Pb4SSe2Te (Imma)

Pb4SSe2Te was built from Pb4SSe2Te (P2/m) by rearranging the Se and Te atoms into a pattern of space group Imma.

HSE06: hybrid DFT (our DFT code), gave the structure
r2SCAN: meta-GGA DFT (our DFT code), relaxed for itself
RS-DDH+SOC: dielectric-dependent hybrid DFT (our DFT code), at the HSE06 geometry

Computing times, on virtual CPUs of a shared AMD EPYC server
Method | k-points | One run
HSE06 (our DFT code) | 4×4×4 | 2.9 min on 8 CPUs
HSE06 (VASP) | 2×2×2 | not given
r2SCAN (our DFT code) | 4×4×4 | 2.3 min on 2 CPUs
LAK (VASP) | 4×4×4 | not given
RS-DDH+SOC (our DFT code) | 2×2×2 | 4.7 min on 6 CPUs
One run is the wall time to compute the 16-atom cell from scratch, at fixed geometry with those k-points, plus any analysis of its bands, orbitals and charges, which differs between methods. One run of RS-DDH+SOC (our DFT code) leaves out the run for its permittivity. Semilocal runs correct the energies, forces and stresses of HSE06 (VASP) for a coarse k-mesh, and a single run's time leaves them out.

A machine-learned potential finds that this structure, once disturbed, distorts and gains at least 5 meV per atom. The formation energy's elemental references include the S8 molecule. RS-DDH is a range-separated dielectric-dependent hybrid on PBE, with a quarter of exact exchange within the Thomas-Fermi range and a share 1/ε∞ beyond it. By the cell's electronic permittivity in r2SCAN, 1/ε∞ is 5.5%. A review of the runs doubts the band gap from RS-DDH+SOC (our DFT code), as the k-mesh, or the interpolation on it, may be too coarse.

The crystal is orthorhombic, Imma (No. 74), with a = 8.802 Å, b = 12.449 Å, c = 8.803 Å. Its sites are S 4c (1/4, 1/4, 1/4); Se 4d (1/4, 1/4, 3/4), 4b (0, 0, 1/2); Te 4a (0, 0, 0); Pb 4e (0, 1/4, 0.496), 4e (0, 1/4, 0.007), 8g (1/4, 0.0041, 1/4).

Band gap (eV): HSE06 gives 0.56, r2SCAN gives 0.45, RS-DDH+SOC gives 0.23
Formation energy (eV/atom): HSE06 gives −0.519, r2SCAN gives −0.597
Volume per atom (Å³): HSE06 gives 30.14, r2SCAN gives 30.26
Harmonic-mean electron mass (m_e): r2SCAN gives 0.166
Harmonic-mean hole mass (m_e): r2SCAN gives 0.12

In HSE06 the gap is direct in this ordered cell; the valence edge is mainly Te p and Pb s; the conduction edge is mainly Pb p. HLE16 in the program VASP disagrees on the band gap, giving 1.27 eV. The tight-binding model GFN1-xTB disagrees on the volume per atom, giving 26.54 Å³.

The polar vibrations of monochalcogenides of Ge, Sn or Pb are sensitive to the pseudopotential, the basis and, with a narrow gap or none, the k-mesh. Under one functional, two programs can differ on them by tens of cm⁻¹, and even on whether the cell is stable, so a difference between methods needn't come from the functional. At 0 K, PBEsol in our DFT code finds it unstable, with imaginary vibration at the zone centre (down to 30i cm⁻¹). In HSE06 another ordering, of space group Cmmm, lies 31 meV/atom lower.